Relaxed structures: Co2C

In Co2C, one Co atom in 16 was replaced by Sn, Sb or Bi. All runs used one cell of 24 atoms, in which the atoms and the lattice relaxed.

Sn substituting for Co in Co2C (Pnnm), 1 in 16, relaxed in r2SCAN:
24
Lattice="-4.4016 4.0245 0 4.6211 4.25 0 -0.1097 -4.1373 -5.9193" pbc="T T T"
Co 0.976 -0.498 -4.525
C 2.315 1.972 -4.5
Co 3.353 0.378 -4.418
Co 1.261 3.585 -4.375
Co -1.114 0.698 -4.313
C -1.938 2.44 -4.152
Co 3.568 2.69 -3.27
C 0.054 0.066 -2.968
Co -3.153 1.418 -2.973
C 0.164 4.204 -2.952
Co 1.359 1.53 -2.946
Co -0.944 2.577 -2.649
C 2.574 2.553 -1.767
Co -1.004 4.835 -1.606
Co -1.158 0.265 -1.502
Co -3.25 3.472 -1.544
C -2.196 1.86 -1.419
Co 1.086 3.639 -1.395
Sn 0.897 1.452 0
Co -1.22 2.728 0
C -0.133 4.377 0
Co 1.181 5.792 0
Co -1.231 6.617 0
C 0.309 7.546 0

Sn substituting for Co in Co2C (Pnnm), 1 in 16, relaxed in PBEsol:
24
Lattice="-4.3965 3.9985 0 4.6068 4.2127 0 -0.1051 -4.1056 -5.9028" pbc="T T T"
Co 0.983 -0.472 -4.514
C 2.307 1.942 -4.495
Co 3.351 0.349 -4.418
Co 1.266 3.561 -4.364
Co -1.111 0.689 -4.282
C -1.937 2.422 -4.139
Co 3.566 2.651 -3.272
C 0.061 0.061 -2.951
Co -3.151 1.422 -2.961
C 0.166 4.166 -2.952
Co 1.351 1.529 -2.941
Co -0.936 2.544 -2.63
C 2.564 2.529 -1.764
Co -1.006 4.795 -1.621
Co -1.151 0.242 -1.485
Co -3.235 3.454 -1.539
C -2.195 1.835 -1.408
Co 1.088 3.634 -1.389
Sn 0.885 1.461 0
Co -1.235 2.719 0
C -0.156 4.354 0
Co 1.157 5.756 0
Co -1.233 6.536 0
C 0.286 7.51 0

Sn substituting for Co in Co2C (Pnnm), 1 in 16, relaxed in HSE06 (doubtful: it relaxed to a cell whose proportions differ from the given one's by over 8%):
24
Lattice="-4.3934 4.3256 0 4.4147 4.3517 0 -0.0107 -4.3387 -5.7449" pbc="T T T"
Co 0.978 -0.609 -4.324
Co -1.017 0.835 -4.342
C 2.272 2.145 -4.286
Co 3.312 0.66 -4.225
C -2.099 2.371 -4.167
Co 1.077 3.62 -4.212
Co 3.306 2.91 -2.954
C -0.026 0.082 -2.897
Co -3.183 1.499 -2.923
Co 1.221 1.512 -2.822
Co -1.098 2.897 -2.791
C -0.015 4.421 -2.848
C 2.305 2.384 -1.578
Co -1.092 0.647 -1.52
C -2.132 2.131 -1.459
Co -3.327 3.607 -1.533
Co 0.989 3.729 -1.421
Co -1.007 5.174 -1.403
Sn 0.852 1.318 0
Co -1.154 2.897 0
Co 2.96 3.055 0
C -0.038 4.413 0
Co 1.182 5.9 0
C 0.296 7.493 0

Sb substituting for Co in Co2C (Pnnm), 1 in 16, relaxed in r2SCAN:
24
Lattice="-4.4091 3.9523 0 4.6719 4.2196 0 -0.1314 -4.0859 -5.9664" pbc="T T T"
Co 0.983 -0.498 -4.57
C 2.331 1.95 -4.551
Co 1.297 3.596 -4.457
Co 3.37 0.341 -4.447
Co -1.099 0.682 -4.298
C -1.903 2.424 -4.15
Co 3.612 2.658 -3.336
C 0.093 0.05 -2.983
Co -3.151 1.404 -2.971
Co 1.39 1.538 -2.996
C 0.225 4.136 -2.984
Co -0.929 2.524 -2.63
C 2.638 2.558 -1.817
Co -0.968 4.767 -1.668
Co -1.17 0.207 -1.519
Co -3.243 3.462 -1.509
C -2.209 1.816 -1.415
Co 1.114 3.588 -1.397
Sb 0.869 1.461 0
Co -1.224 2.697 0
C -0.176 4.396 0
Co 1.213 5.732 0
Co -1.245 6.465 0
C 0.284 7.422 0

Sb substituting for Co in Co2C (Pnnm), 1 in 16, relaxed in PBEsol:
24
Lattice="-4.4008 3.945 0 4.6435 4.19 0 -0.1214 -4.0675 -5.9416" pbc="T T T"
Co 0.986 -0.473 -4.552
C 2.318 1.927 -4.536
Co 3.363 0.325 -4.444
Co 1.297 3.574 -4.433
Co -1.097 0.679 -4.27
C -1.914 2.405 -4.137
Co 3.596 2.63 -3.324
C 0.092 0.043 -2.963
Co -3.152 1.413 -2.958
Co 1.37 1.536 -2.984
C 0.214 4.111 -2.979
Co -0.927 2.507 -2.618
C 2.608 2.528 -1.804
Co -0.976 4.747 -1.671
Co -1.159 0.202 -1.497
Co -3.225 3.451 -1.509
C -2.204 1.805 -1.405
Co 1.107 3.595 -1.39
Sb 0.867 1.465 0
Co -1.229 2.692 0
C -0.193 4.372 0
Co 1.182 5.713 0
Co -1.248 6.422 0
C 0.264 7.41 0

Sb substituting for Co in Co2C (Pnnm), 1 in 16, relaxed in HSE06:
24
Lattice="-4.467 4.0324 0 4.5834 4.138 0 -0.0582 -4.0852 -5.9022" pbc="T T T"
Co 0.963 -0.581 -4.496
C 2.295 1.946 -4.477
Co 3.348 0.396 -4.363
Co -1.071 0.768 -4.354
Co 1.189 3.529 -4.412
C -1.966 2.471 -4.115
Co 3.517 2.684 -3.259
C 0.07 0.074 -2.963
Co -3.164 1.422 -2.955
Co 1.361 1.475 -2.948
C 0.128 4.159 -2.939
Co -1.008 2.632 -2.643
C 2.559 2.523 -1.787
Co -1.178 0.343 -1.539
Co -3.336 3.476 -1.49
Co -1.013 4.853 -1.548
C -2.231 1.893 -1.425
Co 1.021 3.505 -1.406
Sb 0.844 1.372 0
Co -1.231 2.662 0
C -0.15 4.24 0
Co 1.169 5.615 0
Co -1.437 6.703 0
C 0.251 7.205 0

Bi substituting for Co in Co2C (Pnnm), 1 in 16, relaxed in r2SCAN:
24
Lattice="-4.4125 3.9881 0 4.7153 4.2943 0 -0.1514 -4.1412 -5.9594" pbc="T T T"
Co 1.002 -0.456 -4.519
C 2.37 1.967 -4.545
Co 3.352 0.319 -4.381
Co 1.287 3.582 -4.42
Co -1.085 0.712 -4.298
C -1.89 2.46 -4.141
Co 3.645 2.696 -3.366
C 0.085 0.095 -2.973
Co -3.142 1.401 -2.986
Co 1.422 1.554 -2.973
C 0.236 4.236 -2.986
Co -0.919 2.543 -2.593
C 2.674 2.613 -1.819
Co -0.934 4.853 -1.661
Co -1.212 0.166 -1.578
Co -3.277 3.429 -1.54
C -2.194 1.814 -1.414
Co 1.153 3.685 -1.44
Bi 0.842 1.502 0
Co -1.308 2.842 0
C -0.133 4.432 0
Co 1.278 5.776 0
Co -1.188 6.584 0
C 0.359 7.456 0

Bi substituting for Co in Co2C (Pnnm), 1 in 16, relaxed in PBEsol:
24
Lattice="-4.4034 3.9813 0 4.688 4.2675 0 -0.1423 -4.1244 -5.9273" pbc="T T T"
Co 1.01 -0.429 -4.496
C 2.354 1.944 -4.526
Co 3.354 0.308 -4.386
Co 1.288 3.561 -4.384
Co -1.086 0.705 -4.271
C -1.9 2.44 -4.124
Co 3.633 2.675 -3.346
C 0.082 0.09 -2.951
Co -3.14 1.408 -2.971
Co 1.405 1.551 -2.956
C 0.224 4.214 -2.976
Co -0.913 2.532 -2.582
C 2.645 2.583 -1.804
Co -0.944 4.829 -1.656
Co -1.192 0.164 -1.541
Co -3.257 3.417 -1.543
C -2.192 1.801 -1.402
Co 1.152 3.696 -1.431
Bi 0.84 1.506 0
Co -1.319 2.828 0
C -0.138 4.398 0
Co 1.234 5.767 0
Co -1.194 6.54 0
C 0.332 7.46 0
